Relaxed structures: InGaS2

The amount of Pb in InGaS2 was varied, by putting it in place of one Ga atom in cells of 32 and 16 atoms. In each cell the atoms and the lattice relaxed.

InGaS2 (P63mc), relaxed in r2SCAN+D3(BJ) (VASP):
{"group": "P6_3mc", "cell": {"a": 3.712, "c": 15.974}, "sites": [["Ga", "2b", "1/3", "2/3", 0.8359], ["In", "2b", "1/3", "2/3", 0.6721], ["S", "2b", "1/3", "2/3", 0.0931], ["S", "2b", "1/3", "2/3", 0.3989]]}

Pb substituting for Ga in InGaS2 (P63mc), 12.5% Pb, relaxed in r2SCAN+D3(BJ) (VASP):
{"group": "P3m1", "cell": {"a": 7.514, "c": 16.046}, "sites": [["Ga", "1c", "2/3", "1/3", 0.336], ["Ga", "3d", 0.0087, 0.5044, 0.8375], ["Ga", "3d", 0.1668, 0.3337, 0.3361], ["In", "1a", 0, 0, 0.6469], ["In", "1c", "2/3", "1/3", 0.1734], ["In", "3d", 0.0044, 0.5022, 0.6732], ["In", "3d", 0.1666, 0.3331, 0.1727], ["Pb", "1a", 0, 0, 0.8347], ["S", "1a", 0, 0, 0.0952], ["S", "1a", 0, 0, 0.3977], ["S", "1c", "2/3", "1/3", 0.599], ["S", "1c", "2/3", "1/3", 0.8939], ["S", "3d", 0.1755, 0.3509, 0.5871], ["S", "3d", 0.1829, 0.3658, 0.9075], ["S", "3d", 0.5002, 0.0004, 0.3975], ["S", "3d", 0.5004, 0.0008, 0.0962]]}

Pb substituting for Ga in InGaS2 (P63mc), 12.5% Pb, relaxed in PBE+D3(BJ) (VASP):
{"group": "P3m1", "cell": {"a": 7.534, "c": 15.926}, "sites": [["Ga", "1c", "2/3", "1/3", 0.3368], ["Ga", "3d", 0.0079, 0.5039, 0.8388], ["Ga", "3d", 0.1669, 0.3338, 0.3369], ["In", "1a", 0, 0, 0.6444], ["In", "1c", "2/3", "1/3", 0.1723], ["In", "3d", 0.0039, 0.502, 0.6728], ["In", "3d", 0.1667, 0.3334, 0.1716], ["Pb", "1a", 0, 0, 0.8347], ["S", "1a", 0, 0, 0.0926], ["S", "1a", 0, 0, 0.4001], ["S", "1c", "2/3", "1/3", 0.5966], ["S", "1c", "2/3", "1/3", 0.8972], ["S", "3d", 0.1762, 0.3525, 0.5849], ["S", "3d", 0.1822, 0.3643, 0.91], ["S", "3d", 0.5002, 0.0005, 0.4001], ["S", "3d", 0.5005, 0.0009, 0.0933]]}

Pb substituting for Ga in InGaS2 (P63mc), 25% Pb, relaxed in r2SCAN+D3(BJ) (VASP) (doubtful):
16
Lattice="1.8739 -3.2457 0.0003 -3.7478 0 -0.0003 -0.0026 0.0015 -32.2438" pbc="T T T"
S -0.242 -2.027 -30.576
Ga -2.115 -0.946 -29.584
In -2.121 -0.943 -26.967
S -0.247 -2.024 -25.729
S -2.126 -0.94 -22.641
Ga -0.253 -2.021 -21.646
In -0.25 -2.023 -19.028
S -2.124 -0.941 -17.792
S 1.632 -3.109 -14.837
Pb -0.242 -2.027 -13.309
In -2.116 -0.945 -10.64
S -0.243 -2.027 -9.361
S -2.126 -0.939 -6.271
Ga -0.253 -2.021 -5.279
In -0.249 -2.023 -2.663
S -2.123 -0.941 -1.423

Pb substituting for Ga in InGaS2 (P63mc), 25% Pb, relaxed in PBE+D3(BJ) (VASP):
16
Lattice="1.8792 -3.2549 -0.0002 -3.7584 0 0.0002 0.0018 -0.001 -31.8644" pbc="T T T"
S -0.251 -2.028 -30.26
Ga -2.13 -0.943 -29.249
In -2.13 -0.944 -26.622
S -0.25 -2.029 -25.368
S -2.119 -0.95 -22.383
Ga -0.24 -2.035 -21.369
In -0.238 -2.036 -18.741
S -2.117 -0.951 -17.49
S 1.639 -3.119 -14.728
Pb -0.24 -2.034 -13.184
In -2.121 -0.949 -10.534
S -0.242 -2.034 -9.235
S -2.132 -0.943 -6.271
Ga -0.252 -2.027 -5.263
In -0.252 -2.028 -2.636
S -2.131 -0.943 -1.378
